Relaxed structures from a DFT study of interstitial Ru in GeAsSe (Pnna)

They can include metastable forms and reference structures, such as a clean host or a free molecule. Learned potentials proposed many of the starting structures, and made any amorphous part.

A periodic cell (As32Ge32RuSe32, charge +2), relaxed in r2SCAN+rVV10:
97
Lattice="10.1717 10.1885 0 10.1717 -10.1885 0 10.1717 0 -11.9088" pbc="T T T"
Se 15.337 -1.183 -10.787
Se 17.575 1.437 -10.788
Se 20.816 -1.683 -10.62
Se 25.848 -1.649 -10.633
Ru 14.989 1.36 -10.61
Se 12.424 1.581 -10.585
Se 22.574 1.582 -10.628
Se 27.602 1.58 -10.618
Se 20.716 8.588 -10.583
As 14.867 -5.972 -10.4
As 19.959 -6.004 -10.376
As 23.286 -4.292 -10.433
As 18.254 -4.236 -10.417
As 19.995 4.227 -10.382
As 18.247 5.973 -10.36
As 23.284 5.956 -10.41
As 14.913 4.14 -10.302
Ge 16.694 -0.087 -9.177
Ge 21.7 -0.038 -9.162
Ge 11.427 -0.018 -9.075
Ge 26.717 -0.033 -9.14
Ge 19.369 -2.593 -8.959
Ge 24.406 -2.594 -8.993
Ge 14.122 -2.473 -9.017
Ge 18.876 2.54 -9.001
Ge 18.795 -7.627 -8.935
Ge 23.974 2.533 -8.948
Ge 19.32 7.638 -8.891
Ge 16.547 -5.072 -8.838
Ge 21.605 -5.092 -8.764
Ge 13.714 2.65 -8.794
Ge 16.599 5.085 -8.75
Ge 21.646 5.099 -8.738
As 14.913 0.851 -7.64
As 20.018 0.879 -7.601
Se 15.734 -3.303 -7.482
As 8.029 -0.861 -7.497
As 13.107 -0.86 -7.497
As 18.302 -0.901 -7.509
As 23.333 -0.912 -7.531
As 25.065 0.845 -7.53
As 9.753 0.907 -7.506
Se 17.41 -6.612 -7.275
Se 17.409 3.38 -7.342
Se 22.592 3.514 -7.273
Se 15.588 6.613 -7.28
Se 10.566 -3.506 -7.234
Se 20.734 -3.512 -7.248
Se 12.265 3.539 -7.177
Se 7.944 -3.468 -4.657
Se 13.115 -3.535 -4.672
Se 18.083 -3.526 -4.65
Se 14.902 3.531 -4.66
Se 19.955 3.531 -4.676
Se 9.737 3.49 -4.641
Se 13.097 6.737 -4.632
Se 14.88 -6.785 -4.484
As 10.565 -0.862 -4.444
As 15.64 -0.848 -4.417
As 20.731 -0.82 -4.394
As 12.311 0.891 -4.434
As 17.385 0.896 -4.409
As 22.497 0.908 -4.36
As 5.451 -0.813 -4.294
As 7.216 0.909 -4.3
Ge 8.873 -5.064 -3.186
Ge 8.873 5.113 -3.157
Ge 13.984 5.116 -3.164
Ge 13.97 -5.08 -3.112
Ge 11.178 -7.59 -2.986
Ge 11.685 -2.533 -3.042
Ge 16.725 -2.514 -2.974
Ge 11.216 2.569 -3.012
Ge 16.298 2.574 -2.98
Ge 11.642 7.669 -2.999
Ge 6.577 -2.527 -2.949
Ge 8.941 -0.007 -2.786
Ge 13.978 0.039 -2.817
Ge 19.054 0.04 -2.798
Ge 6.198 2.581 -2.821
Ge 3.77 0.034 -2.694
As 10.532 -4.148 -1.601
As 12.298 4.245 -1.577
As 17.4 4.247 -1.558
As 10.557 5.993 -1.579
As 12.247 -5.909 -1.547
As 15.617 -4.157 -1.514
As 7.233 4.326 -1.463
As 15.645 5.981 -1.55
Se 13.066 -1.571 -1.355
Se 9.776 -8.545 -1.312
Se 2.81 -1.555 -1.261
Se 8.016 -1.586 -1.298
Se 18.156 -1.564 -1.324
Se 9.869 1.587 -1.31
Se 14.875 1.629 -1.322
Se 4.528 1.782 -1.166

A periodic cell (As16Ge16RuSe16, charge +2), relaxed in r2SCAN+rVV10 with forces of up to 0.17 eV/Å left:
49
Lattice="10.1717 0 0 0 10.1885 0 0 0 11.9088" pbc="T T T"
Ru 1.283 5.826 0.699
Se 2.249 1.25 1.147
As 9.403 4.325 1.104
Se 7.288 1.573 1.287
Se 0.436 8.138 1.263
As 3.478 5.95 1.385
Se 5.562 8.634 1.379
As 4.89 3.939 1.492
As 7.732 6.034 1.54
Ge 1.423 9.873 2.715
Ge 3.518 2.377 2.804
Ge 8.873 2.521 2.831
Ge 6.396 0.077 2.87
Ge 1.04 5.061 2.949
Ge 8.971 7.555 2.997
Ge 4.253 7.577 3.059
Ge 6.377 4.883 3.214
As 9.967 0.784 4.243
As 4.657 0.915 4.434
Se 2.095 3.5 4.353
As 3.042 9.204 4.443
As 8.096 9.348 4.407
Se 7.539 3.396 4.613
Se 0.155 6.453 4.61
Se 5.464 6.446 4.733
Se 2.771 6.662 7.288
Se 7.965 6.703 7.275
Se 4.575 3.54 7.373
Se 9.916 3.568 7.371
As 7.206 0.963 7.529
As 5.478 9.37 7.507
As 0.41 9.458 7.5
As 2.163 1.025 7.598
Ge 8.769 5.083 8.757
Ge 3.789 5.205 8.844
Ge 6.59 7.723 8.939
Ge 1.486 7.803 8.924
Ge 6.06 2.591 8.988
Ge 3.833 0.053 9.145
Ge 8.878 0.079 9.122
Ge 1.022 2.582 9.131
As 0.328 6.088 10.248
As 7.135 4.286 10.405
As 5.465 6.093 10.386
As 2.051 4.403 10.488
Se 2.936 8.621 10.61
Se 8.045 8.617 10.591
Se 4.71 1.617 10.679
Se 9.71 1.63 10.704

A periodic cell (As16Ge16RuSe16, charge +2), relaxed in r2SCAN+rVV10 with forces of up to 0.17 eV/Å left:
49
Lattice="10.1717 0 0 0 10.1885 0 0 0 11.9088" pbc="T T T"
Ru 6.465 6.146 0.231
Se 2.177 1.642 1.094
Se 5.494 8.3 1.228
Se 7.353 1.446 1.308
Se 0.44 8.574 1.261
As 2.933 6.029 1.507
As 9.806 4.115 1.6
As 4.957 4.663 1.589
As 8.108 5.846 1.953
Ge 3.861 2.479 2.587
Ge 1.339 0.076 2.673
Ge 6.555 9.935 2.737
Ge 8.658 2.47 3.02
Ge 4.01 7.595 3.033
Ge 9.348 7.649 3.036
Ge 1.391 4.982 3.11
Ge 6.399 5.09 3.544
As 4.841 0.827 4.17
As 2.985 9.393 4.299
As 9.896 0.872 4.389
Se 2.611 3.439 4.41
As 8.187 9.258 4.459
Se 0.541 6.577 4.643
Se 7.294 3.33 4.801
Se 5.389 6.779 4.819
Se 2.775 6.58 7.233
Se 8.079 6.792 7.197
Se 4.791 3.396 7.309
Se 9.773 3.532 7.378
As 5.479 9.553 7.415
As 2.085 0.92 7.614
As 0.393 9.293 7.624
As 7.358 0.952 7.689
Ge 3.607 4.926 8.656
Ge 6.497 7.752 8.694
Ge 8.951 5.245 8.767
Ge 1.555 7.628 8.984
Ge 3.823 0.089 9.145
Ge 0.926 2.515 9.08
Ge 6.148 2.565 9.11
Ge 8.909 10.069 9.301
As 5.322 6.059 9.987
As 7.162 4.499 10.294
As 2.068 4.221 10.445
As 0.398 6.029 10.435
Se 3.068 8.55 10.569
Se 4.697 1.643 10.725
Se 7.675 8.484 10.666
Se 9.717 1.546 10.765

A periodic cell (As32Ge32RuSe32, charge -2), relaxed in r2SCAN+rVV10:
97
Lattice="10.1717 10.1885 0 10.1717 -10.1885 0 10.1717 0 -11.9088" pbc="T T T"
As 23.301 -3.768 -10.959
As 14.759 4.606 -10.961
Ru 22.475 -6.008 -10.723
Se 25.797 -1.563 -10.594
Se 20.696 -1.508 -10.633
Se 22.567 1.621 -10.625
Se 27.601 1.576 -10.564
Se 20.712 8.654 -10.587
Se 15.636 -1.629 -10.51
Se 17.362 1.513 -10.545
Se 12.665 1.599 -10.518
As 19.927 -6.079 -10.45
As 14.889 -5.955 -10.369
As 13.118 -4.23 -10.36
As 18.28 -4.236 -10.376
As 19.889 4.219 -10.393
As 18.17 5.992 -10.412
Ge 26.683 -0.01 -9.09
Ge 11.495 0.069 -9.094
Ge 21.605 0.069 -9.122
Ge 24.234 -2.534 -9.043
Ge 16.499 -0.046 -8.96
Ge 16.297 5.049 -8.989
Ge 19.272 7.65 -8.97
Ge 18.873 -7.666 -8.928
Ge 14.184 -2.582 -8.881
Ge 19.407 -2.582 -8.94
Ge 18.766 2.567 -8.95
Ge 23.962 2.57 -8.944
Ge 16.576 -5.07 -8.779
Ge 21.573 5.08 -8.799
Ge 13.96 2.758 -8.687
Ge 21.664 -5.457 -8.593
As 8.007 -0.894 -7.519
As 13.074 -0.936 -7.454
As 18.305 -0.911 -7.479
As 23.272 -0.83 -7.536
As 9.774 0.853 -7.48
As 19.937 0.936 -7.522
As 25.023 0.9 -7.506
Se 20.881 -3.585 -7.353
Se 17.326 3.58 -7.372
Se 15.374 6.551 -7.382
Se 17.471 -6.658 -7.279
Se 10.491 -3.53 -7.298
As 14.84 0.724 -7.315
Se 22.528 3.524 -7.299
Se 15.635 -3.537 -7.244
Se 12.116 3.12 -6.998
Se 7.936 -3.497 -4.712
Se 18.271 -3.473 -4.69
Se 14.863 3.516 -4.704
Se 13.065 6.706 -4.651
As 15.729 -0.825 -4.596
Se 9.764 3.501 -4.617
Se 20.03 3.55 -4.613
Se 14.814 -6.664 -4.512
Se 13.057 -3.611 -4.545
As 12.302 0.909 -4.479
As 17.464 0.931 -4.506
As 10.589 -0.871 -4.42
As 20.759 -0.852 -4.402
As 5.458 -0.834 -4.43
As 7.22 0.904 -4.425
As 22.474 0.92 -4.362
Ge 8.893 -5.022 -3.186
Ge 13.973 5.097 -3.185
Ge 16.736 -2.527 -3.08
Ge 16.342 2.592 -3.078
Ge 8.89 5.123 -3.146
Ge 6.553 -2.526 -3.036
Ge 11.694 -2.498 -2.951
Ge 14.051 0.026 -2.972
Ge 11.225 2.554 -2.992
Ge 11.672 7.666 -2.971
Ge 11.2 -7.622 -2.887
Ge 13.968 -5.096 -2.93
Ge 6.148 2.557 -2.944
Ge 3.82 0.034 -2.789
Ge 8.906 0.016 -2.835
Ge 19.051 0.017 -2.832
As 12.312 4.238 -1.563
As 17.396 4.254 -1.602
As 15.645 5.991 -1.597
As 15.742 -4.176 -1.467
As 10.47 -4.089 -1.53
As 7.262 4.228 -1.526
As 10.571 5.996 -1.549
Se 7.951 -1.565 -1.362
Se 18.163 -1.582 -1.369
Se 13.213 -1.534 -1.395
Se 14.947 1.592 -1.43
Se 9.745 -8.602 -1.287
As 12.155 -5.899 -1.348
Se 2.925 -1.572 -1.311
Se 4.754 1.586 -1.272
Se 9.831 1.573 -1.316

A periodic cell (As16Ge16RuSe16, charge -2), relaxed in r2SCAN+rVV10 with forces of up to 0.12 eV/Å left:
49
Lattice="10.1717 0 0 0 10.1885 0 0 0 11.9088" pbc="T T T"
As 4.704 4.302 1.195
Se 5.449 8.625 1.338
Se 0.312 8.698 1.333
Se 7.178 1.536 1.36
Se 2.276 1.603 1.428
As 2.893 5.965 1.444
As 9.81 4.199 1.542
As 8.167 6.036 1.493
Ge 1.273 0.05 2.852
Ge 8.647 2.548 2.945
Ge 6.343 5.119 2.905
Ge 3.962 7.623 2.899
Ge 6.279 10.18 2.933
Ge 9.155 7.678 3.032
Ge 3.745 2.621 3.103
Ge 1.31 5.054 3.142
As 9.751 0.952 4.438
As 2.87 9.204 4.431
Se 7.206 3.584 4.515
Se 5.372 6.579 4.503
As 8.034 9.332 4.455
As 4.587 0.762 4.571
Se 0.457 6.709 4.62
Se 2.057 3.452 4.683
Se 4.753 3.572 7.149
Se 7.9 6.536 7.065
Se 2.738 6.612 7.104
As 2.118 0.903 7.441
Se 9.706 3.405 7.38
As 0.338 9.349 7.428
As 5.563 9.409 7.391
As 7.225 1.035 7.612
Ge 3.809 5.181 8.687
Ge 8.758 5.042 8.819
Ge 1.443 7.648 8.783
Ge 6.518 7.588 8.796
Ru 6.213 5.174 8.877
Ge 1.065 2.533 8.97
Ge 3.828 10.182 8.967
Ge 6.078 2.664 9.085
Ge 8.889 10.186 9.123
As 2.077 4.337 10.313
As 0.3 6.058 10.259
Se 2.952 8.527 10.421
Se 4.504 1.641 10.541
Se 7.981 8.497 10.503
Se 10.039 1.368 10.675
As 7.576 3.826 10.732
As 6.115 5.686 11.272

A periodic cell (As32Ge32RuSe32, charge -2), relaxed in r2SCAN+rVV10:
97
Lattice="10.1717 10.1885 0 10.1717 -10.1885 0 10.1717 0 -11.9088" pbc="T T T"
As 25.062 4.287 -10.685
Se 15.689 -1.569 -10.62
Se 27.556 1.506 -10.555
Se 12.403 1.588 -10.573
Se 17.487 1.587 -10.579
Se 20.698 8.63 -10.62
Se 20.726 -1.582 -10.507
Se 25.774 -1.611 -10.512
Se 22.628 1.596 -10.468
As 19.99 4.216 -10.356
As 23.278 5.988 -10.437
As 19.994 -5.992 -10.315
As 18.342 -4.155 -10.347
As 23.287 -4.24 -10.308
As 14.88 4.22 -10.317
As 18.23 5.955 -10.35
Ge 11.452 0.002 -9.104
Ge 16.583 -0.007 -9.089
Ge 16.524 -5.099 -8.96
Ge 14.216 -2.537 -9.015
Ge 21.676 0.014 -9.04
Ge 26.643 -0.022 -8.98
Ge 18.817 -7.667 -8.944
Ge 24.366 -2.58 -8.856
Ge 13.797 2.54 -8.893
Ge 18.904 2.554 -8.921
Ge 19.324 7.644 -8.937
Ge 19.349 -2.536 -8.807
Ge 24.088 2.632 -8.786
Ge 21.688 5.06 -8.756
Ge 21.627 -5.107 -8.684
Ge 16.562 5.101 -8.724
As 8.057 -0.903 -7.468
As 13.146 -0.887 -7.525
As 9.772 0.874 -7.505
As 14.894 0.854 -7.494
As 19.992 0.918 -7.459
Se 17.366 -6.655 -7.361
Se 15.598 -3.58 -7.384
As 23.252 -0.951 -7.406
As 18.239 -0.828 -7.438
Se 10.618 -3.472 -7.312
As 24.985 0.778 -7.337
Se 17.484 3.501 -7.258
Se 20.766 -3.513 -7.161
Se 12.384 3.482 -7.22
Se 22.398 3.46 -7.193
Se 15.645 6.671 -7.214
Se 7.97 -3.702 -4.809
Se 14.957 3.536 -4.725
Se 12.942 6.643 -4.716
Se 14.847 -6.684 -4.649
Se 13.074 -3.492 -4.634
Se 18.114 -3.505 -4.624
Se 9.775 3.502 -4.63
As 5.544 -0.865 -4.528
Se 19.929 3.352 -4.508
As 10.553 -0.861 -4.409
As 20.706 -0.873 -4.382
As 22.481 0.845 -4.405
As 7.254 0.911 -4.446
As 12.299 0.88 -4.405
As 15.668 -0.798 -4.321
As 17.385 0.966 -4.222
Ge 14.032 5.162 -3.205
Ge 8.798 -5.208 -3.064
Ge 13.941 -5.1 -3.144
Ge 6.55 -2.649 -3.121
Ge 8.882 5.103 -3.139
Ge 11.633 -2.538 -2.986
Ge 6.122 2.552 -3.009
Ge 11.218 2.564 -2.967
Ru 16.414 5.145 -3.025
Ge 11.653 7.629 -3.005
Ge 11.254 -7.71 -2.898
Ge 16.726 -2.533 -2.946
Ge 3.873 -0.067 -2.891
Ge 8.87 -0.001 -2.808
Ge 13.946 0.039 -2.761
Ge 16.291 2.65 -2.768
Ge 19.087 -0.011 -2.722
As 10.49 -4.191 -1.579
As 12.353 4.256 -1.575
As 10.573 5.97 -1.556
As 12.262 -5.934 -1.525
As 15.621 -4.225 -1.547
As 7.197 4.219 -1.547
Se 2.988 -1.663 -1.384
Se 7.994 -1.689 -1.417
Se 4.734 1.534 -1.362
Se 13.024 -1.578 -1.303
Se 18.157 -1.633 -1.271
Se 9.808 1.584 -1.309
Se 14.727 1.681 -1.258
Se 10.037 -8.819 -1.174
As 7.61 -6.346 -1.117
As 6.131 -4.484 -0.64

A periodic cell (As16Ge16RuSe16, charge -2), relaxed in r2SCAN+rVV10 with forces of up to 0.25 eV/Å left:
49
Lattice="10.1717 0 0 0 10.1885 0 0 0 11.9088" pbc="T T T"
Se 7.026 2.231 0.75
As 4.726 4.248 1.036
Ru 4.646 1.798 1.213
Se 5.169 9.306 1.303
As 2.872 5.909 1.355
Se 0.32 8.588 1.391
As 8.255 5.766 1.493
Se 2.064 1.667 1.568
As 9.81 3.884 1.727
Ge 3.92 7.736 2.718
Ge 6.303 5.001 2.781
Ge 8.247 2.193 2.883
Ge 9.141 7.481 3.021
Ge 1.198 10.137 2.957
Ge 1.397 4.952 3.105
Ge 6.316 0.253 3.151
Ge 3.919 2.231 3.387
Se 5.508 6.744 4.202
As 9.591 0.716 4.474
Se 6.983 3.489 4.492
As 2.752 9.005 4.489
As 7.99 9.033 4.541
Se 0.442 6.508 4.625
Se 2.665 3.749 4.709
As 4.515 0.46 4.948
Se 9.879 3.514 7.143
Se 8.055 6.822 7.172
Se 4.881 3.587 7.399
Se 3.097 6.676 7.372
As 2.156 0.85 7.459
As 0.42 9.268 7.461
As 5.548 9.275 7.548
As 7.231 0.889 7.576
Ge 8.882 5.114 8.601
Ge 1.068 2.558 8.847
Ge 3.908 5.093 8.946
Ge 1.544 7.635 8.916
Ge 6.634 7.59 8.983
Ge 6.192 2.535 9.092
Ge 8.941 10.148 9.099
Ge 3.809 10.166 9.08
As 0.367 5.983 10.251
As 2.073 4.226 10.362
As 7.397 4.211 10.431
Se 9.83 1.624 10.524
Se 4.397 1.778 10.566
As 5.606 5.918 10.562
Se 2.889 8.636 10.621
Se 8.091 8.582 10.627

A periodic cell (As16Ge16RuSe16, charge -4), relaxed in r2SCAN+rVV10 with forces of up to 0.12 eV/Å left:
49
Lattice="10.1717 0 0 0 10.1885 0 0 0 11.9088" pbc="T T T"
As 4.608 4.612 0.901
As 2.972 6.396 0.961
Ru 2.162 4.14 1.202
Se 2.405 1.584 1.433
Se 7.005 1.568 1.382
As 9.689 4.158 1.378
As 8.057 6.035 1.367
Se 5.429 8.647 1.429
Se 0.346 8.821 1.383
Ge 6.233 5.05 2.83
Ge 8.72 2.419 2.889
Ge 3.86 7.612 2.902
Ge 9.162 7.602 2.908
Ge 6.258 0.006 3.001
Ge 1.223 0.166 3.028
Ge 3.705 2.817 3.225
Ge 1.18 4.675 3.258
Se 7.26 3.604 4.438
As 7.98 9.133 4.428
Se 5.185 6.425 4.494
Se 0.398 6.533 4.528
As 2.893 9.226 4.475
As 4.606 0.766 4.66
As 9.634 0.769 4.718
Se 1.829 3.072 4.905
As 0.512 9.466 7.148
Se 8.087 6.608 7.214
As 5.581 9.36 7.29
As 2.261 0.973 7.447
As 7.266 0.99 7.395
Se 9.867 3.538 7.405
Se 4.656 3.599 7.39
Se 2.761 6.592 7.465
Ge 6.58 7.638 8.797
Ge 6.163 2.569 8.918
Ge 8.95 5.143 8.873
Ge 8.99 10.16 8.854
Ge 1.126 2.498 9.013
Ge 3.768 5.119 9.003
Ge 3.905 10.127 8.988
Ge 1.381 7.804 9.117
As 7.251 4.204 10.373
Se 8.112 8.578 10.408
Se 9.848 1.423 10.546
As 5.577 5.998 10.451
Se 4.82 1.506 10.55
As 2.051 4.186 10.59
As 0.366 5.946 10.56
Se 3.269 8.497 10.597

A periodic cell (As32Ge32RuSe32, charge -4), relaxed in r2SCAN+rVV10:
97
Lattice="10.1717 10.1885 0 10.1717 -10.1885 0 10.1717 0 -11.9088" pbc="T T T"
As 23.345 -3.784 -10.955
As 14.778 4.582 -10.959
Ru 22.514 -6.028 -10.721
Se 20.735 -1.454 -10.705
Se 22.6 1.655 -10.657
Se 17.365 1.568 -10.552
Se 27.431 1.629 -10.615
As 19.885 -5.987 -10.515
As 18.25 -4.11 -10.509
Se 25.844 -1.595 -10.53
Se 15.613 -1.546 -10.521
As 14.893 -5.923 -10.388
Se 10.477 -1.456 -10.429
Se 12.549 1.57 -10.4
As 19.886 4.249 -10.382
As 18.148 5.996 -10.361
As 13.117 -4.189 -10.349
Ge 21.643 0.091 -9.17
Ge 26.705 0.024 -9.075
Ge 18.983 -7.786 -9.029
Ge 24.251 -2.56 -9.021
Ge 19.391 -2.512 -9.045
Ge 16.477 0.028 -8.958
Ge 23.988 2.595 -8.958
Ge 16.285 4.975 -8.953
Ge 16.65 -5.048 -8.851
Ge 14.21 -2.552 -8.877
Ge 18.799 2.576 -8.949
Ge 19.23 7.626 -8.871
Ge 11.407 0.089 -8.84
Ge 21.584 5.103 -8.788
Ge 21.525 -5.451 -8.661
Ge 13.851 2.828 -8.647
As 23.274 -0.822 -7.557
As 18.314 -0.874 -7.533
As 19.98 0.939 -7.549
As 25.019 0.917 -7.51
Se 17.536 -6.648 -7.393
Se 20.842 -3.518 -7.44
As 7.911 -0.958 -7.424
As 13.131 -0.948 -7.382
Se 15.338 6.474 -7.352
Se 15.684 -3.54 -7.289
As 14.838 0.785 -7.279
Se 17.378 3.547 -7.33
Se 22.539 3.526 -7.309
Se 10.506 -3.552 -7.238
As 9.672 0.745 -7.142
Se 11.983 3.164 -6.991
As 10.629 -0.75 -4.823
Se 14.917 3.59 -4.76
Se 8.012 -3.545 -4.693
Se 18.234 -3.477 -4.678
Se 9.71 3.528 -4.69
Se 13.039 6.727 -4.665
As 15.725 -0.815 -4.617
As 12.383 0.956 -4.601
Se 14.792 -6.664 -4.495
Se 12.977 -3.605 -4.478
As 7.129 0.93 -4.506
As 17.469 0.924 -4.505
Se 20.037 3.524 -4.537
As 5.44 -0.871 -4.447
As 20.726 -0.863 -4.387
As 22.456 0.892 -4.339
Ge 8.854 5.099 -3.157
Ge 14.003 5.13 -3.219
Ge 8.97 -5.017 -3.078
Ge 6.61 -2.53 -3.066
Ge 16.678 -2.533 -3.08
Ge 8.966 0.012 -3.123
Ge 11.248 2.574 -3.143
Ge 16.343 2.613 -3.112
Ge 14.01 -0.004 -3.002
Ge 11.629 7.642 -2.975
Ge 13.91 -5.099 -2.922
Ge 11.55 -2.398 -2.882
Ge 6.113 2.532 -2.94
Ge 11.202 -7.676 -2.829
Ge 3.808 -0.022 -2.788
Ge 19.019 -0.003 -2.807
As 12.322 4.211 -1.649
As 17.385 4.25 -1.599
As 10.562 5.945 -1.57
As 15.667 6.017 -1.613
As 15.715 -4.205 -1.471
Se 8.076 -1.516 -1.5
Se 9.888 1.502 -1.509
Se 14.912 1.621 -1.508
As 7.244 4.197 -1.531
As 10.537 -4.192 -1.37
Se 13.353 -1.594 -1.383
Se 18.118 -1.607 -1.361
As 12.19 -5.987 -1.31
Se 2.874 -1.606 -1.304
Se 4.731 1.534 -1.265
Se 9.72 -8.644 -1.248

A periodic cell (As16Ge16RuSe16, charge -4), relaxed in r2SCAN+rVV10 with forces of up to 0.13 eV/Å left:
49
Lattice="10.1717 0 0 0 10.1885 0 0 0 11.9088" pbc="T T T"
Ru 1.091 5.458 0.724
As 8.982 4.559 0.756
As 3.413 5.954 1.125
Se 0.571 7.921 1.344
Se 5.258 8.916 1.36
Se 7.516 1.538 1.474
Se 2.011 1.589 1.469
As 7.508 6.343 1.515
As 4.767 3.997 1.583
Ge 6.395 0.058 2.928
Ge 3.933 7.638 2.941
Ge 1.202 10.003 2.882
Ge 8.995 2.737 3.022
Ge 0.811 4.553 2.951
Ge 9.051 7.495 2.979
Ge 3.531 2.518 3.076
Ge 6.276 5.07 3.153
As 8.043 9.194 4.437
As 9.757 0.791 4.52
As 4.676 0.906 4.522
As 2.941 9.314 4.497
Se 7.315 3.527 4.607
Se 0.021 6.205 4.598
Se 5.365 6.685 4.623
Se 2.272 3.658 4.721
Se 4.5 3.5 7.166
Se 9.854 3.457 7.337
Se 8.073 6.607 7.295
Se 3.1 6.773 7.304
As 7.247 0.828 7.387
As 0.504 9.39 7.413
As 2.246 0.955 7.482
As 5.547 9.253 7.45
Ge 6.233 2.699 8.704
Ge 3.852 5.09 8.843
Ge 8.965 5.061 8.853
Ge 6.637 7.612 8.916
Ge 1.583 7.732 8.877
Ge 8.947 0.054 8.995
Ge 1.178 2.582 9.011
Ge 3.921 0.036 9.063
As 5.61 5.969 10.411
As 0.429 6.119 10.353
Se 4.899 1.64 10.47
As 7.385 4.231 10.538
Se 8.075 8.645 10.518
Se 9.905 1.531 10.604
As 2.137 4.313 10.58
Se 2.951 8.698 10.596

A periodic cell (As16Ge16RuSe16, charge -4), relaxed in r2SCAN+rVV10 with forces of up to 0.17 eV/Å left:
49
Lattice="10.1717 0 0 0 10.1885 0 0 0 11.9088" pbc="T T T"
Se 1.927 1.866 0.489
As 9.708 4.055 1.051
As 4.698 4.25 1.419
As 3.028 6.045 1.404
Se 5.36 8.809 1.424
As 8.141 5.976 1.47
Se 0.381 8.972 1.489
Se 7.277 1.552 1.718
Ru 1.022 2.738 2.526
Ge 3.582 2.34 2.726
Ge 9.178 7.657 2.903
Ge 1.443 5.062 2.988
Ge 6.391 5.128 2.994
Ge 3.936 7.7 2.96
Ge 1.097 0.341 3.215
Ge 6.26 10.165 3.161
Ge 8.898 2.442 3.271
Se 0.398 6.559 4.5
As 7.881 8.941 4.548
As 2.808 9.236 4.544
Se 5.351 6.624 4.552
Se 2.403 3.613 4.653
Se 7.398 3.761 4.657
As 4.561 0.757 4.798
As 9.448 0.59 4.869
As 5.483 9.41 7.119
Se 4.819 3.608 7.249
Se 2.97 6.68 7.311
As 7.238 0.903 7.381
Se 9.907 3.646 7.353
Se 7.978 6.659 7.436
As 0.412 9.236 7.432
As 2.061 0.903 7.45
Ge 6.199 2.546 8.862
Ge 3.844 5.073 8.867
Ge 8.904 5.109 8.943
Ge 3.854 10.166 8.867
Ge 1.033 2.52 8.992
Ge 1.482 7.594 8.96
Ge 6.402 7.703 9.018
Ge 8.847 10.108 8.982
Se 4.75 1.536 10.441
Se 9.664 1.532 10.51
As 2.174 4.098 10.529
As 7.241 4.095 10.453
As 0.463 5.918 10.528
As 5.541 5.861 10.5
Se 3.003 8.645 10.491
Se 8.075 8.588 10.604

A periodic cell (As16Ge16RuSe16, charge -3, net moment 1 μB), relaxed in r2SCAN+rVV10 with forces of up to 0.14 eV/Å left:
49
Lattice="10.1717 0 0 0 10.1885 0 0 0 11.9088" pbc="T T T"
As 4.597 4.638 0.894
As 2.941 6.412 0.966
Ru 2.16 4.154 1.205
Se 0.348 8.757 1.323
Se 7.077 1.536 1.422
Se 2.431 1.59 1.363
As 8.075 5.954 1.416
Se 5.408 8.635 1.401
As 9.721 4.105 1.477
Ge 1.244 0.146 2.902
Ge 6.192 5.035 2.854
Ge 3.85 7.616 2.903
Ge 9.17 7.589 2.902
Ge 8.633 2.477 2.975
Ge 6.239 10.156 2.994
Ge 3.721 2.802 3.184
Ge 1.247 4.7 3.297
As 8.017 9.173 4.394
As 2.865 9.254 4.444
As 9.67 0.836 4.55
Se 7.201 3.608 4.518
Se 0.405 6.543 4.544
Se 5.199 6.461 4.503
As 4.601 0.768 4.644
Se 1.892 3.077 4.905
Se 8.063 6.657 7.197
As 5.596 9.39 7.279
As 7.33 0.97 7.418
Se 4.649 3.509 7.395
Se 9.857 3.528 7.389
Se 2.853 6.524 7.375
As 0.513 9.372 7.394
As 2.202 0.963 7.482
Ge 8.923 5.162 8.809
Ge 6.55 7.651 8.803
Ge 6.21 2.56 8.927
Ge 3.93 0.009 8.963
Ge 1.084 2.517 9.049
Ge 3.784 5.058 8.993
Ge 1.5 7.695 8.984
Ge 8.95 10.151 9.01
As 7.268 4.239 10.368
As 5.559 5.984 10.441
As 0.339 6.046 10.461
Se 8.035 8.55 10.493
Se 3.156 8.573 10.51
Se 4.875 1.497 10.573
Se 9.809 1.484 10.622
As 2.007 4.247 10.599
